Relaxed structures: In5AlAs6

In In5AlAs6, one In atom in 20 (site 2 of 5) was replaced by Mg or Pb. All runs used one cell of 48 atoms, in which the atoms and the lattice relaxed.

In5AlAs6 (P1), relaxed in PBEsol:
48
Lattice="-9.29 6.3695 0 -7.3353 -2.1248 -8.2899 -1.953 -8.4887 8.2846" pbc="T T T"
As -10.709 -0.001 -6.919
In -6.361 -2.124 -5.873
As -14.159 2.122 -5.537
In -9.774 -4.246 -4.451
In -9.774 0 -4.45
As -8.263 -6.369 -4.036
As -8.264 -2.124 -4.035
As -8.264 2.122 -4.033
In -13.279 -2.122 -3.078
In -3.99 0 -3.075
In -13.28 2.124 -3.077
As -11.777 -4.245 -2.753
As -11.777 0.001 -2.752
As -11.778 4.246 -2.751
Al -7.339 -6.369 -1.731
Al -7.339 -2.123 -1.73
Al -7.34 2.122 -1.729
As -6.036 -4.246 -1.41
As -15.325 -2.123 -1.411
As -6.036 -0.001 -1.409
In -10.694 -8.49 -0.375
In -10.694 -4.245 -0.374
In -10.695 0.001 -0.373
In -10.695 4.247 -0.371
As -9.176 -6.368 -0.078
As -9.176 -2.122 -0.077
As -9.177 2.124 -0.076
In -14.175 -6.367 0.978
In -4.886 -4.245 0.981
In -14.176 -2.121 0.98
In -4.887 0.001 0.982
As -12.662 -4.244 1.367
As -3.373 -2.122 1.37
As -12.663 0.002 1.368
In -8.315 -6.367 2.413
In -8.315 -2.121 2.415
In -8.315 2.124 2.416
As -6.823 -8.49 2.749
As -6.823 -4.244 2.75
As -6.824 0.001 2.751
In -11.728 -4.243 3.836
In -11.728 0.002 3.837
As -10.217 -2.121 4.253
In -5.944 -4.243 5.211
As -4.441 -6.366 5.535
Al -9.293 -2.121 6.557
As -7.989 -4.244 6.877
As -11.13 -2.119 8.21

Mg substituting for In (site 2 of 5) in In5AlAs6 (P1), 1 in 20, relaxed in r2SCAN:
48
Lattice="-9.3149 6.3709 -0.0037 -7.3581 -2.1248 -8.2991 -1.9562 -8.4922 8.292" pbc="T T T"
As -10.734 -0.007 -6.94
In -6.365 -2.089 -5.897
As -14.198 2.133 -5.539
In -9.802 -4.238 -4.466
In -9.797 -0.001 -4.464
As -8.284 -6.366 -4.041
As -8.274 -2.123 -4.039
As -8.272 2.119 -4.039
In -13.314 -2.122 -3.082
Mg -4.018 -0.002 -3.051
In -13.279 2.153 -3.076
As -11.809 -4.245 -2.76
As -11.806 -0.001 -2.758
As -11.83 4.295 -2.768
Al -7.355 -6.36 -1.735
Al -7.354 -2.096 -1.719
Al -7.355 2.092 -1.719
As -6.047 -4.237 -1.422
As -15.372 -2.123 -1.426
As -6.05 -0.002 -1.439
In -10.721 -8.481 -0.416
In -10.732 -4.251 -0.369
In -10.723 0.002 -0.367
In -10.734 4.239 -0.41
As -9.194 -6.364 -0.082
As -9.208 -2.131 -0.078
As -9.205 2.13 -0.074
In -4.923 0.003 0.944
In -14.218 -6.374 0.972
In -4.902 -4.244 0.981
In -14.254 -2.123 0.99
As -12.704 -4.243 1.371
As -3.383 -2.113 1.361
As -12.701 -0.005 1.37
In -8.313 -6.407 2.41
In -8.343 -2.127 2.42
In -8.334 2.129 2.417
As -6.811 -8.498 2.807
As -6.84 -4.252 2.76
As -6.837 -0.001 2.754
In -11.778 -4.265 3.859
In -11.784 0.011 3.861
As -10.254 -2.125 4.254
In -5.924 -4.274 5.223
As -4.474 -6.416 5.532
Al -9.319 -2.13 6.557
As -8.008 -4.255 6.87
As -11.166 -2.124 8.202

Mg substituting for In (site 2 of 5) in In5AlAs6 (P1), 1 in 20, relaxed in PBEsol:
48
Lattice="-9.2849 6.3512 -0.0028 -7.3336 -2.1183 -8.271 -1.9499 -8.4647 8.2636" pbc="T T T"
As -10.697 -0.007 -6.917
In -6.344 -2.081 -5.879
As -14.15 2.128 -5.519
In -9.77 -4.224 -4.453
In -9.765 -0.001 -4.45
As -8.258 -6.345 -4.032
As -8.246 -2.117 -4.03
As -8.244 2.111 -4.03
In -13.271 -2.115 -3.07
In -13.233 2.146 -3.065
Mg -4.011 -0.002 -3.031
As -11.77 -4.231 -2.752
As -11.789 4.283 -2.761
As -11.766 -0.001 -2.75
Al -7.328 -6.339 -1.73
Al -7.333 -2.093 -1.712
Al -7.334 2.089 -1.711
As -6.022 -4.223 -1.417
As -15.32 -2.116 -1.419
As -6.035 -0.001 -1.427
In -10.684 -8.452 -0.415
In -10.7 -4.238 -0.367
In -10.688 0.002 -0.366
In -10.701 4.225 -0.407
As -9.166 -6.342 -0.078
As -9.184 -2.126 -0.074
As -9.179 2.125 -0.068
In -4.906 0.005 0.944
In -14.171 -6.354 0.97
In -4.885 -4.231 0.978
In -14.206 -2.115 0.985
As -12.665 -4.229 1.367
As -3.373 -2.105 1.356
As -12.66 -0.005 1.365
In -8.284 -6.388 2.401
In -8.315 -2.121 2.413
In -8.305 2.124 2.411
As -6.814 0 2.746
As -6.784 -8.472 2.8
As -6.816 -4.239 2.751
In -11.737 -4.253 3.844
In -11.744 0.013 3.846
As -10.223 -2.118 4.234
In -5.903 -4.259 5.205
As -4.458 -6.396 5.511
Al -9.287 -2.123 6.534
As -7.978 -4.242 6.848
As -11.135 -2.117 8.176

Pb substituting for In (site 2 of 5) in In5AlAs6 (P1), 1 in 20, relaxed in r2SCAN:
48
Lattice="-9.3443 6.4167 0.0061 -7.373 -2.1409 -8.3277 -1.9713 -8.5536 8.3297" pbc="T T T"
As -10.77 0.001 -6.952
In -6.411 -2.161 -5.909
As -14.24 2.14 -5.562
In -9.824 -4.277 -4.466
In -9.83 -0.001 -4.467
As -8.293 -6.4 -4.049
As -8.312 -2.136 -4.045
As -8.294 2.122 -4.048
In -13.354 -2.144 -3.081
Pb -4.006 -0.01 -3.079
In -13.371 2.101 -3.088
As -11.842 -4.269 -2.763
As -11.844 -0.013 -2.759
As -11.777 4.166 -2.757
Al -7.381 -6.415 -1.734
Al -7.417 -2.157 -1.721
Al -7.411 2.157 -1.721
As -6.078 -4.276 -1.411
As -15.423 -2.14 -1.421
As -6.177 -0.001 -1.32
In -10.764 -4.283 -0.371
In -10.755 0.002 -0.37
In -10.739 -8.54 -0.348
In -10.754 4.271 -0.343
As -9.223 -6.402 -0.077
As -9.251 -2.145 -0.065
As -9.238 2.139 -0.058
In -14.262 -6.416 0.994
In -4.916 -4.275 0.992
In -14.232 -2.141 0.963
In -4.92 0.002 1.03
As -12.74 -4.285 1.379
As -3.402 -2.136 1.382
As -12.738 0.005 1.378
In -8.361 -6.399 2.426
In -8.364 -2.139 2.433
In -8.351 2.14 2.439
As -6.892 -8.563 2.665
As -6.866 -4.271 2.768
As -6.878 -0.004 2.784
In -11.76 -4.289 3.844
In -11.763 0.018 3.846
As -10.28 -2.137 4.285
In -5.993 -4.241 5.24
As -4.41 -6.317 5.57
Al -9.358 -2.136 6.598
As -8.051 -4.274 6.918
As -11.212 -2.139 8.245

Pb substituting for In (site 2 of 5) in In5AlAs6 (P1), 1 in 20, relaxed in PBEsol:
48
Lattice="-9.3112 6.4013 0.0028 -7.3458 -2.1299 -8.3063 -1.9569 -8.5265 8.3063" pbc="T T T"
As -10.732 0.009 -6.933
In -6.387 -2.152 -5.888
As -14.188 2.141 -5.55
In -9.786 -4.262 -4.455
In -9.798 0.003 -4.457
As -8.266 -6.381 -4.042
As -8.285 -2.125 -4.04
As -8.275 2.124 -4.043
In -13.302 -2.132 -3.078
Pb -3.991 -0.007 -3.079
In -13.327 2.103 -3.084
As -11.795 -4.254 -2.757
As -11.802 -0.002 -2.753
As -11.74 4.168 -2.747
Al -7.349 -6.394 -1.732
Al -7.38 -2.149 -1.726
Al -7.378 2.159 -1.726
As -6.052 -4.261 -1.406
As -15.357 -2.124 -1.415
As -6.137 0.005 -1.325
In -10.716 -4.262 -0.373
In -10.714 0.006 -0.373
In -10.697 -8.516 -0.345
In -10.711 4.264 -0.339
As -9.189 -6.382 -0.078
As -9.21 -2.129 -0.067
As -9.2 2.133 -0.062
In -14.202 -6.389 0.987
In -4.893 -4.262 0.986
In -14.17 -2.127 0.958
In -4.892 0.002 1.024
As -12.687 -4.264 1.372
As -3.387 -2.131 1.38
As -12.687 0.012 1.37
In -8.333 -6.369 2.418
In -8.329 -2.126 2.423
In -8.322 2.135 2.429
As -6.862 -8.528 2.657
As -6.836 -4.252 2.756
As -6.847 0.001 2.77
In -11.716 -4.263 3.829
In -11.72 0.014 3.829
As -10.235 -2.125 4.268
In -5.973 -4.229 5.222
As -4.394 -6.302 5.557
Al -9.313 -2.123 6.578
As -8.012 -4.254 6.9
As -11.161 -2.125 8.227
